Relaxed structures: TaTcIrAl

In TaTcIrAl, every Al atom was replaced by Ga or In. Each began in the structure of TaTcIrAl, and the atoms and the lattice relaxed within its symmetry.

TaTcIrGa (P42/mmc), relaxed in PBEsol (VASP):
{"group": "P4_2/mmc", "cell": {"a": 4.322, "c": 6.32}, "sites": [["Ga", "2e", 0, 0, 0.25], ["Ir", "2d", 0, 0.5, 0.5], ["Ta", "2f", 0.5, 0.5, 0.25], ["Tc", "2c", 0, 0.5, 0]]}

TaTcIrIn (P42/mmc), relaxed in PBEsol (VASP):
{"group": "P4_2/mmc", "cell": {"a": 4.45, "c": 6.471}, "sites": [["In", "2e", 0, 0, 0.25], ["Ir", "2d", 0, 0.5, 0.5], ["Ta", "2f", 0.5, 0.5, 0.25], ["Tc", "2c", 0, 0.5, 0]]}

TaTcIrGa (P42/mmc), held on the lattice of TaTcIrAl, relaxed in r2SCAN (VASP):
{"group": "P4_2/mmc", "cell": {"a": 4.353, "c": 6.281}, "sites": [["Ga", "2e", 0, 0, 0.25], ["Ir", "2d", 0, 0.5, 0.5], ["Ta", "2f", 0.5, 0.5, 0.25], ["Tc", "2c", 0, 0.5, 0]]}

TaTcIrGa (P42/mmc), held on the lattice of TaTcIrAl, relaxed in PBEsol (VASP):
{"group": "P4_2/mmc", "cell": {"a": 4.332, "c": 6.259}, "sites": [["Ga", "2e", 0, 0, 0.25], ["Ir", "2d", 0, 0.5, 0.5], ["Ta", "2f", 0.5, 0.5, 0.25], ["Tc", "2c", 0, 0.5, 0]]}
